Computed properties of Ru2PtNiAl4 (Pm)

Ru2PtNiAl4 was built from Ru2PtNiGe4 (Pm; itself made from NiGe by substitution) by replacing Ge by Al.

PBE: plane-wave DFT (Quantum ESPRESSO), gave the structure
MACE-MPA-0: machine-learned potential, relaxed for itself

Computing times, on virtual CPUs of a shared server
Method | k-points | One run
PBE (Quantum ESPRESSO) | 6×11×6 | 2.9 min on 8 CPUs
MACE-MPA-0 | n/a | under 1 s on 1 CPU
One run is the wall time to compute the 8-atom cell from scratch, at fixed geometry with those k-points, plus any analysis of its bands, orbitals and charges, which differs between methods.

The cell's proportions changed by 23% as it relaxed. The density of states is a broadened average over interpolated bands, and can be 20% or more from the value at the Fermi level itself. The properties listed below are for a state with no moment on Ni.

The crystal is monoclinic (Pm). Its primitive cell in JSON:
{"lattice_angstrom": [[0.0, 6.2029, 0.017], [2.8877, 0.0, 0.0], [0.0, 0.0164, -6.4854]], "species": ["Ni", "Al", "Al", "Al", "Al", "Ru", "Ru", "Pt"], "fractional": [[0.4864, 0.5, 0.3185], [0.6813, 0.0, 0.062], [0.3196, 0.5, 0.9557], [0.1912, 0.0, 0.4434], [0.8102, 0.5, 0.5367], [0.513, 0.0, 0.687], [0.9893, 0.5, 0.1877], [0.0091, 0.0, 0.8089]]}

At 0 K, MACE-MPA-0 finds it unstable, with imaginary vibration in a supercell of 16 atoms (down to 31i cm⁻¹).

Property | PBE | MACE-MPA-0
Formation energy (eV/atom) | −0.432 | −0.486
Volume per atom (Å³) | 14.52 | 14.66
Bulk modulus (GPa) | n/a | 139
Density of states at E_F (states/eV per atom) | 0.57 | n/a

It has no band gap in PBE.